Relaxed structures: Hf2SSe2Te

Hydrostatic pressure was applied to Hf2SSe2Te. The atoms and the lattice relaxed at each pressure.

Hf2SSe2Te (P3m1), relaxed in PBE+D3(BJ) (GPAW):
{"group": "P3m1", "cell": {"a": 3.71, "c": 12.344}, "sites": [["Hf", "1b", "1/3", "2/3", 0.0166], ["Hf", "1b", "1/3", "2/3", 0.4871], ["S", "1a", 0, 0, 0.3748], ["Se", "1c", "2/3", "1/3", 0.1421], ["Se", "1c", "2/3", "1/3", 0.6181], ["Te", "1a", 0, 0, 0.8613]]}

Hf2SSe2Te (P3m1), relaxed in rev-vdW-DF2 (CP2K):
{"group": "P3m1", "cell": {"a": 3.755, "c": 12.487}, "sites": [["Hf", "1b", "1/3", "2/3", 0.019], ["Hf", "1b", "1/3", "2/3", 0.4846], ["S", "1a", 0, 0, 0.3758], ["Se", "1c", "2/3", "1/3", 0.1413], ["Se", "1c", "2/3", "1/3", 0.6127], ["Te", "1a", 0, 0, 0.8667]]}

Hf2SSe2Te (P3m1), at 0.5 GPa, relaxed in PBE+D3(BJ) (GPAW):
{"group": "P3m1", "cell": {"a": 3.699, "c": 12.244}, "sites": [["Hf", "1b", "1/3", "2/3", 0.0167], ["Hf", "1b", "1/3", "2/3", 0.487], ["S", "1a", 0, 0, 0.3735], ["Se", "1c", "2/3", "1/3", 0.1434], ["Se", "1c", "2/3", "1/3", 0.6193], ["Te", "1a", 0, 0, 0.86]]}

Hf2SSe2Te (P3m1), at 0.5 GPa, relaxed in rev-vdW-DF2 (CP2K):
{"group": "P3m1", "cell": {"a": 3.744, "c": 12.376}, "sites": [["Hf", "1b", "1/3", "2/3", 0.0192], ["Hf", "1b", "1/3", "2/3", 0.4843], ["S", "1a", 0, 0, 0.3745], ["Se", "1c", "2/3", "1/3", 0.1428], ["Se", "1c", "2/3", "1/3", 0.6138], ["Te", "1a", 0, 0, 0.8654]]}

Hf2SSe2Te (P3m1), at 1 GPa, relaxed in PBE+D3(BJ) (GPAW):
{"group": "P3m1", "cell": {"a": 3.688, "c": 12.158}, "sites": [["Hf", "1b", "1/3", "2/3", 0.0168], ["Hf", "1b", "1/3", "2/3", 0.4869], ["S", "1a", 0, 0, 0.3724], ["Se", "1c", "2/3", "1/3", 0.1446], ["Se", "1c", "2/3", "1/3", 0.6204], ["Te", "1a", 0, 0, 0.8589]]}

Hf2SSe2Te (P3m1), at 1 GPa, relaxed in rev-vdW-DF2 (CP2K):
{"group": "P3m1", "cell": {"a": 3.734, "c": 12.284}, "sites": [["Hf", "1b", "1/3", "2/3", 0.0193], ["Hf", "1b", "1/3", "2/3", 0.4843], ["S", "1a", 0, 0, 0.3734], ["Se", "1c", "2/3", "1/3", 0.144], ["Se", "1c", "2/3", "1/3", 0.6148], ["Te", "1a", 0, 0, 0.8642]]}

Hf2SSe2Te (P3m1), at 1.5 GPa, relaxed in PBE+D3(BJ) (GPAW):
{"group": "P3m1", "cell": {"a": 3.679, "c": 12.083}, "sites": [["Hf", "1b", "1/3", "2/3", 0.0168], ["Hf", "1b", "1/3", "2/3", 0.4869], ["S", "1a", 0, 0, 0.3714], ["Se", "1c", "2/3", "1/3", 0.1456], ["Se", "1c", "2/3", "1/3", 0.6213], ["Te", "1a", 0, 0, 0.8579]]}

Hf2SSe2Te (P3m1), at 1.5 GPa, relaxed in rev-vdW-DF2 (CP2K):
{"group": "P3m1", "cell": {"a": 3.723, "c": 12.205}, "sites": [["Hf", "1b", "1/3", "2/3", 0.0194], ["Hf", "1b", "1/3", "2/3", 0.4842], ["S", "1a", 0, 0, 0.3724], ["Se", "1c", "2/3", "1/3", 0.1451], ["Se", "1c", "2/3", "1/3", 0.6157], ["Te", "1a", 0, 0, 0.8631]]}

Hf2SSe2Te (P3m1), at 2 GPa, relaxed in PBE+D3(BJ) (GPAW):
{"group": "P3m1", "cell": {"a": 3.669, "c": 12.017}, "sites": [["Hf", "1b", "1/3", "2/3", 0.0168], ["Hf", "1b", "1/3", "2/3", 0.4869], ["S", "1a", 0, 0, 0.3706], ["Se", "1c", "2/3", "1/3", 0.1465], ["Se", "1c", "2/3", "1/3", 0.6221], ["Te", "1a", 0, 0, 0.8571]]}

Hf2SSe2Te (P3m1), at 2 GPa, relaxed in rev-vdW-DF2 (CP2K):
{"group": "P3m1", "cell": {"a": 3.713, "c": 12.137}, "sites": [["Hf", "1b", "1/3", "2/3", 0.0194], ["Hf", "1b", "1/3", "2/3", 0.4842], ["S", "1a", 0, 0, 0.3716], ["Se", "1c", "2/3", "1/3", 0.146], ["Se", "1c", "2/3", "1/3", 0.6166], ["Te", "1a", 0, 0, 0.8621]]}
